Crystal record: ZnMoCl6 (R-3)

This crystal was modelled from CuMoF6 (P-1) by replacing Cu by Zn, then replacing F by Cl.

VASP relaxed the cell in r2SCAN, with PBE PAW potentials (Cl, Zn, Mo_sv), a 520 eV cutoff, Gaussian smearing of 0.1 eV. That geometry also served for N12 (VASP). A copy was also relaxed with PBEsol (VASP).

Computing times, on virtual CPUs of a shared Intel Xeon server
Method | k-points | One run
r2SCAN (VASP) | 7×7×7 | not given
r2SCAN (GPAW) | 7×7×7 | 10 min on 8 CPUs
PBEsol (VASP) | 7×7×7 | not given
N12 (VASP) | 7×7×7 | not given
HSE06 (VASP) | 4×4×4 | not given
PBEsol+DMFT (w2dynamics) | 8×8×8 | not given
One run is the wall time to compute the 8-atom cell from scratch, at fixed geometry with those k-points, plus any analysis of its bands, orbitals and charges, which differs between methods. DMFT's k-points and times are for primitive cells, which can have fewer atoms, and one run covers its bands and all the iterations of its loop.

r2SCAN often misses the gap of magnetic compounds like this one. N12 is a nonseparable gradient functional of the Minnesota family, fitted to molecules and solids. The density of states is a broadened average over interpolated bands, and can be 20% or more from the value at the Fermi level itself. The spins were started parallel, and another order may lie lower.

The crystal is trigonal (R-3). Its primitive cell in POSCAR format:
ZnMoCl6
1.0
3.124 -1.8614 5.4332
0.0522 3.4021 5.5827
-2.9716 -1.8907 5.5081
Cl Zn Mo
6 1 1
Direct
0.0991 0.411 0.7413
0.9009 0.589 0.2587
0.2587 0.9009 0.589
0.7413 0.0991 0.411
0.411 0.7413 0.0991
0.589 0.2587 0.9009
0 0 0
0.5 0.5 0.5

Property | Method and value
Formation energy (eV/atom) | r2SCAN gives −1.116, PBEsol gives −0.921
Spin moment per atom (μB) | r2SCAN gives 0.25, PBEsol gives 0.25, N12 gives 0.25
Volume per atom (Å³) | r2SCAN gives 22.17, PBEsol gives 21.36
Density of states at E_F (states/eV per atom) | r2SCAN gives 0.30, PBEsol gives 0.52, N12 gives 0.60

It has no band gap in r2SCAN, and the states at the Fermi level are mainly Mo d and Cl p. Dynamical mean-field theory (PBEsol+DMFT in w2dynamics; U = 3.7 eV and J = 0.53 eV on Mo d; a static U of 4 eV on Cl p) describes the paramagnet at 600 K. Such results depend on U and J, and some true Mott insulators stay metals. The paramagnet is a metal whose quasiparticles are damped, so its mass enhancement is rough. It has a mass enhancement of 3.4 and unscreened d moments of up to 1.8 μB.